Relaxed structures: Sr3SnO

In Sr3SnO, every Sr atom was replaced by Zn or Ba. Each began in the structure of Sr3SnO, and the atoms and the lattice relaxed within its symmetry.

Sr3SnO (Pm-3m), relaxed in r2SCAN+rVV10 (VASP):
{"group": "Pm-3m", "cell": {"a": 5.131}, "sites": [["O", "1b", 0.5, 0.5, 0.5], ["Sn", "1a", 0, 0, 0], ["Sr", "3c", 0, 0.5, 0.5]]}

Sr3SnO (Pm-3m), relaxed in optB88-vdW (CP2K):
{"group": "Pm-3m", "cell": {"a": 5.156}, "sites": [["O", "1b", 0.5, 0.5, 0.5], ["Sn", "1a", 0, 0, 0], ["Sr", "3c", 0, 0.5, 0.5]]}

Zn3SnO (Pm-3m), unstable to distortion according to a learned potential, relaxed in r2SCAN (our DFT code):
{"group": "Pm-3m", "cell": {"a": 4.274}, "sites": [["O", "1b", 0.5, 0.5, 0.5], ["Sn", "1a", 0, 0, 0], ["Zn", "3c", 0, 0.5, 0.5]]}

Zn3SnO (Pm-3m), unstable to distortion according to a learned potential, relaxed in PBEsol (our DFT code):
{"group": "Pm-3m", "cell": {"a": 4.261}, "sites": [["O", "1b", 0.5, 0.5, 0.5], ["Sn", "1a", 0, 0, 0], ["Zn", "3c", 0, 0.5, 0.5]]}

Zn3SnO (Pm-3m), unstable to distortion according to a learned potential, relaxed in LDA (VASP):
{"group": "Pm-3m", "cell": {"a": 4.216}, "sites": [["O", "1b", 0.5, 0.5, 0.5], ["Sn", "1a", 0, 0, 0], ["Zn", "3c", 0, 0.5, 0.5]]}

Zn3SnO (Pm-3m), unstable to distortion according to a learned potential, relaxed in r2SCAN+rVV10 (VASP):
{"group": "Pm-3m", "cell": {"a": 4.263}, "sites": [["O", "1b", 0.5, 0.5, 0.5], ["Sn", "1a", 0, 0, 0], ["Zn", "3c", 0, 0.5, 0.5]]}

Ba3SnO (Pm-3m), relaxed in optB88-vdW (CP2K):
{"group": "Pm-3m", "cell": {"a": 5.494}, "sites": [["Ba", "3c", 0, 0.5, 0.5], ["O", "1b", 0.5, 0.5, 0.5], ["Sn", "1a", 0, 0, 0]]}

Ba3SnO (Pm-3m), held on the lattice of Sr3SnO, relaxed in r2SCAN (our DFT code):
{"group": "Pm-3m", "cell": {"a": 5.146}, "sites": [["Ba", "3c", 0, 0.5, 0.5], ["O", "1b", 0.5, 0.5, 0.5], ["Sn", "1a", 0, 0, 0]]}

Ba3SnO (Pm-3m), held on the lattice of Sr3SnO, relaxed in PBEsol (our DFT code):
{"group": "Pm-3m", "cell": {"a": 5.091}, "sites": [["Ba", "3c", 0, 0.5, 0.5], ["O", "1b", 0.5, 0.5, 0.5], ["Sn", "1a", 0, 0, 0]]}

Ba3SnO (Pm-3m), held on the lattice of Sr3SnO, relaxed in LDA (VASP):
{"group": "Pm-3m", "cell": {"a": 5.033}, "sites": [["Ba", "3c", 0, 0.5, 0.5], ["O", "1b", 0.5, 0.5, 0.5], ["Sn", "1a", 0, 0, 0]]}

Ba3SnO (Pm-3m), held on the lattice of Sr3SnO, relaxed in r2SCAN+rVV10 (VASP):
{"group": "Pm-3m", "cell": {"a": 5.131}, "sites": [["Ba", "3c", 0, 0.5, 0.5], ["O", "1b", 0.5, 0.5, 0.5], ["Sn", "1a", 0, 0, 0]]}

Ba3SnO (Pm-3m), held on the lattice of Sr3SnO, relaxed in HSE06 (our DFT code):
{"group": "Pm-3m", "cell": {"a": 5.147}, "sites": [["Ba", "3c", 0, 0.5, 0.5], ["O", "1b", 0.5, 0.5, 0.5], ["Sn", "1a", 0, 0, 0]]}
